Relaxed structures: Sr4Ir2Pt2C3N

In Sr4Ir2Pt2C3N, every Sr atom was replaced by Ca, Ba or Pb. Each began in the structure of Sr4Ir2Pt2C3N, and the atoms and the lattice relaxed within its symmetry.

Sr4Ir2Pt2C3N (Fmmm), relaxed in SG4 (VASP):
{"group": "Fmmm", "cell": {"a": 7.608, "b": 7.638, "c": 15.751}, "sites": [["C", "4b", 0, 0, 0.5], ["C", "8f", 0.25, 0.25, 0.25], ["Ir", "8g", 0.2473, 0, 0.5], ["N", "4a", 0, 0, 0], ["Pt", "8d", 0.25, 0, 0.25], ["Sr", "16m", 0, 0.2481, 0.122]]}

Sr4Ir2Pt2C3N (Fmmm), relaxed in HSE06 (our DFT code):
{"group": "Fmmm", "cell": {"a": 7.595, "b": 7.651, "c": 16.112}, "sites": [["C", "4b", 0, 0, 0.5], ["C", "8f", 0.25, 0.25, 0.25], ["Ir", "8g", 0.2466, 0, 0.5], ["N", "4a", 0, 0, 0], ["Pt", "8d", 0.25, 0, 0.25], ["Sr", "16m", 0, 0.2483, 0.1208]]}

Ca4Ir2Pt2C3N (Fmmm), unstable to distortion according to a learned potential, relaxed in PBEsol (our DFT code):
{"group": "Fmmm", "cell": {"a": 7.541, "b": 7.579, "c": 14.137}, "sites": [["C", "4b", 0, 0, 0.5], ["C", "8f", 0.25, 0.25, 0.25], ["Ca", "16m", 0, 0.2473, 0.1223], ["Ir", "8g", 0.2466, 0, 0.5], ["N", "4a", 0, 0, 0], ["Pt", "8d", 0.25, 0, 0.25]]}

Ca4Ir2Pt2C3N (Fmmm), unstable to distortion according to a learned potential, relaxed in SG4 (VASP):
{"group": "Fmmm", "cell": {"a": 7.563, "b": 7.58, "c": 14.079}, "sites": [["C", "4b", 0, 0, 0.5], ["C", "8f", 0.25, 0.25, 0.25], ["Ca", "16m", 0, 0.2472, 0.1224], ["Ir", "8g", 0.2466, 0, 0.5], ["N", "4a", 0, 0, 0], ["Pt", "8d", 0.25, 0, 0.25]]}

Ba4Ir2Pt2C3N (Fmmm), relaxed in PBEsol (our DFT code):
{"group": "Fmmm", "cell": {"a": 7.642, "b": 7.708, "c": 17.196}, "sites": [["Ba", "16m", 0, 0.248, 0.1209], ["C", "4b", 0, 0, 0.5], ["C", "8f", 0.25, 0.25, 0.25], ["Ir", "8g", 0.247, 0, 0.5], ["N", "4a", 0, 0, 0], ["Pt", "8d", 0.25, 0, 0.25]]}

Ba4Ir2Pt2C3N (Fmmm), relaxed in SG4 (VASP):
{"group": "Fmmm", "cell": {"a": 7.652, "b": 7.696, "c": 17.142}, "sites": [["Ba", "16m", 0, 0.2482, 0.121], ["C", "4b", 0, 0, 0.5], ["C", "8f", 0.25, 0.25, 0.25], ["Ir", "8g", 0.2471, 0, 0.5], ["N", "4a", 0, 0, 0], ["Pt", "8d", 0.25, 0, 0.25]]}

Pb4Ir2Pt2C3N (Fmmm), unstable to distortion according to a learned potential, relaxed in PBEsol (our DFT code) (doubtful: two programs disagree under PBEsol):
{"group": "Fmmm", "cell": {"a": 7.536, "b": 7.659, "c": 15.454}, "sites": [["C", "4b", 0, 0, 0.5], ["C", "8f", 0.25, 0.25, 0.25], ["Ir", "8g", 0.2484, 0, 0.5], ["N", "4a", 0, 0, 0], ["Pb", "16m", 0, 0.2484, 0.3779], ["Pt", "8d", 0.25, 0, 0.25]]}

Pb4Ir2Pt2C3N (Fmmm), unstable to distortion according to a learned potential, relaxed in SG4 (VASP):
{"group": "Fmmm", "cell": {"a": 7.554, "b": 7.655, "c": 15.307}, "sites": [["C", "4b", 0, 0, 0.5], ["C", "8f", 0.25, 0.25, 0.25], ["Ir", "8g", 0.2483, 0, 0.5], ["N", "4a", 0, 0, 0], ["Pb", "16m", 0, 0.2486, 0.3777], ["Pt", "8d", 0.25, 0, 0.25]]}

Pb4Ir2Pt2C3N (Fmmm), unstable to distortion according to a learned potential, relaxed in HSE06 (our DFT code):
{"group": "Fmmm", "cell": {"a": 7.53, "b": 7.651, "c": 15.799}, "sites": [["C", "4b", 0, 0, 0.5], ["C", "8f", 0.25, 0.25, 0.25], ["Ir", "8g", 0.2479, 0, 0.5], ["N", "4a", 0, 0, 0], ["Pb", "16m", 0, 0.2484, 0.379], ["Pt", "8d", 0.25, 0, 0.25]]}

Ca4Ir2Pt2C3N (Fmmm), held on the lattice of Sr4Ir2Pt2C3N, relaxed in r2SCAN (our DFT code):
{"group": "Fmmm", "cell": {"a": 7.624, "b": 7.676, "c": 16.024}, "sites": [["C", "4b", 0, 0, 0.5], ["C", "8f", 0.25, 0.25, 0.25], ["Ca", "16m", 0, 0.2491, 0.12], ["Ir", "8g", 0.2465, 0, 0.5], ["N", "4a", 0, 0, 0], ["Pt", "8d", 0.25, 0, 0.25]]}

Ca4Ir2Pt2C3N (Fmmm), held on the lattice of Sr4Ir2Pt2C3N, relaxed in PBEsol (our DFT code):
{"group": "Fmmm", "cell": {"a": 7.591, "b": 7.643, "c": 15.741}, "sites": [["C", "4b", 0, 0, 0.5], ["C", "8f", 0.25, 0.25, 0.25], ["Ca", "16m", 0, 0.2492, 0.121], ["Ir", "8g", 0.2474, 0, 0.5], ["N", "4a", 0, 0, 0], ["Pt", "8d", 0.25, 0, 0.25]]}

Ca4Ir2Pt2C3N (Fmmm), held on the lattice of Sr4Ir2Pt2C3N, relaxed in SG4 (VASP):
{"group": "Fmmm", "cell": {"a": 7.607, "b": 7.638, "c": 15.75}, "sites": [["C", "4b", 0, 0, 0.5], ["C", "8f", 0.25, 0.25, 0.25], ["Ca", "16m", 0, 0.2494, 0.1213], ["Ir", "8g", 0.2475, 0, 0.5], ["N", "4a", 0, 0, 0], ["Pt", "8d", 0.25, 0, 0.25]]}
